Relaxed structures: Ag3Au

One point defect at a time was put into Ag3Au: Ag vacancy; B interstitial; N interstitial. The perfect cell has 32 atoms. Its lattice was held, and the atoms relaxed.

A neutral Ag vacancy in Ag3Au (Pm-3m), 32-atom cell, relaxed in PBE (VASP):
{"group": "P4/mmm", "cell": {"a": 8.286, "c": 8.286}, "sites": [["Ag", "1b", 0, 0, 0.5], ["Ag", "1c", 0.5, 0.5, 0], ["Ag", "1d", 0.5, 0.5, 0.5], ["Ag", "2e", 0, 0.5, 0.5], ["Ag", "2f", 0, 0.5, 0], ["Ag", "8s", 0, 0.2469, 0.2446], ["Ag", "8t", 0.2497, 0.5, 0.2506], ["Au", "4j", 0.2488, 0.2488, 0], ["Au", "4k", 0.248, 0.248, 0.5]]}

A neutral B interstitial in Ag3Au (Pm-3m), 32-atom cell, relaxed in PBE (VASP):
{"group": "P4/mmm", "cell": {"a": 8.286, "c": 8.286}, "sites": [["Ag", "4l", 0, 0.2499, 0], ["Ag", "4m", 0, 0.2671, 0.5], ["Ag", "4n", 0.2501, 0.5, 0], ["Ag", "4o", 0.2539, 0.5, 0.5], ["Ag", "8r", 0.2518, 0.2518, 0.2488], ["Au", "2g", 0, 0, 0.2444], ["Au", "2h", 0.5, 0.5, 0.2484], ["Au", "4i", 0, 0.5, 0.2456], ["B", "1b", 0, 0, 0.5]]}

A neutral N interstitial in Ag3Au (Pm-3m), 32-atom cell, relaxed in PBE (VASP):
{"group": "Pm-3m", "cell": {"a": 8.286}, "sites": [["Ag", "6e", 0, 0, 0.2666], ["Ag", "6f", 0.2502, 0.5, 0.5], ["Ag", "12h", 0, 0.2527, 0.5], ["Au", "8g", 0.2519, 0.2519, 0.2519], ["N", "1a", 0, 0, 0]]}
